Relaxed structures: ZrRh2Cu

One point defect at a time was put into ZrRh2Cu: Zr vacancy; Rh vacancy; C interstitial. The perfect cell has 32 atoms. Its lattice was held, and the atoms relaxed.

ZrRh2Cu (P4/mmm), relaxed in PBEsol:
{"group": "P4/mmm", "cell": {"a": 3.978, "c": 3.66}, "sites": [["Cu", "1c", 0.5, 0.5, 0], ["Rh", "2e", 0, 0.5, 0.5], ["Zr", "1a", 0, 0, 0]]}

A neutral Zr vacancy in ZrRh2Cu (P4/mmm), 32-atom cell, relaxed in r2SCAN:
{"group": "I4/mmm", "cell": {"a": 8.03, "c": 14.645}, "sites": [["Cu", "8f", 0.25, 0.25, 0.25], ["Cu", "8h", 0.2452, 0.2452, 0], ["Rh", "16n", 0, 0.2425, 0.1213], ["Rh", "16n", 0, 0.2494, 0.3755], ["Zr", "2b", 0, 0, 0.5], ["Zr", "4c", 0, 0.5, 0], ["Zr", "4d", 0, 0.5, 0.25], ["Zr", "4e", 0, 0, 0.2499]]}

A neutral Zr vacancy in ZrRh2Cu (P4/mmm), 32-atom cell, relaxed in PBEsol:
{"group": "I4/mmm", "cell": {"a": 7.957, "c": 14.641}, "sites": [["Cu", "8f", 0.25, 0.25, 0.25], ["Cu", "8h", 0.2458, 0.2458, 0], ["Rh", "16n", 0, 0.2419, 0.121], ["Rh", "16n", 0, 0.2499, 0.3754], ["Zr", "2b", 0, 0, 0.5], ["Zr", "4c", 0, 0.5, 0], ["Zr", "4d", 0, 0.5, 0.25], ["Zr", "4e", 0, 0, 0.2502]]}

A neutral Rh vacancy in ZrRh2Cu (P4/mmm), 32-atom cell, relaxed in r2SCAN:
{"group": "Immm", "cell": {"a": 8.03, "b": 8.03, "c": 14.645}, "sites": [["Cu", "8l", 0, 0.2503, 0.3756], ["Cu", "8l", 0, 0.253, 0.1267], ["Rh", "2b", 0, 0.5, 0.5], ["Rh", "2c", 0, 0, 0.5], ["Rh", "2d", 0, 0.5, 0], ["Rh", "4i", 0, 0, 0.247], ["Rh", "4j", 0, 0.5, 0.2547], ["Rh", "8k", 0.25, 0.25, 0.25], ["Rh", "8n", 0.2449, 0.2502, 0], ["Zr", "8m", 0.2455, 0, 0.1221], ["Zr", "8m", 0.2488, 0.5, 0.1267]]}

A neutral Rh vacancy in ZrRh2Cu (P4/mmm), 32-atom cell, relaxed in PBEsol:
{"group": "Immm", "cell": {"a": 7.957, "b": 7.957, "c": 14.641}, "sites": [["Cu", "8l", 0, 0.2468, 0.3733], ["Cu", "8l", 0, 0.2494, 0.1245], ["Rh", "2a", 0, 0, 0], ["Rh", "2c", 0, 0, 0.5], ["Rh", "2d", 0, 0.5, 0], ["Rh", "4i", 0, 0, 0.2453], ["Rh", "4j", 0, 0.5, 0.2528], ["Rh", "8k", 0.25, 0.25, 0.25], ["Rh", "8n", 0.2454, 0.2493, 0.5], ["Zr", "8m", 0.2448, 0.5, 0.3783], ["Zr", "8m", 0.249, 0, 0.3734]]}

A neutral C interstitial in ZrRh2Cu (P4/mmm), 32-atom cell, relaxed in r2SCAN:
{"group": "I4/mmm", "cell": {"a": 8.03, "c": 14.645}, "sites": [["C", "2a", 0, 0, 0], ["Cu", "4e", 0, 0, 0.1339], ["Cu", "4e", 0, 0, 0.3739], ["Cu", "8g", 0, 0.5, 0.125], ["Rh", "8i", 0, 0.2512, 0], ["Rh", "8j", 0, 0.25, 0.5], ["Rh", "16n", 0, 0.2515, 0.2485], ["Zr", "16m", 0.2439, 0.2439, 0.3726]]}

A neutral C interstitial in ZrRh2Cu (P4/mmm), 32-atom cell, relaxed in PBEsol:
{"group": "I4/mmm", "cell": {"a": 7.957, "c": 14.641}, "sites": [["C", "2b", 0, 0, 0.5], ["Cu", "4e", 0, 0, 0.1259], ["Cu", "4e", 0, 0, 0.3666], ["Cu", "8g", 0, 0.5, 0.1252], ["Rh", "8i", 0, 0.25, 0], ["Rh", "8j", 0, 0.2522, 0.5], ["Rh", "16n", 0, 0.2514, 0.2514], ["Zr", "16m", 0.2443, 0.2443, 0.1273]]}
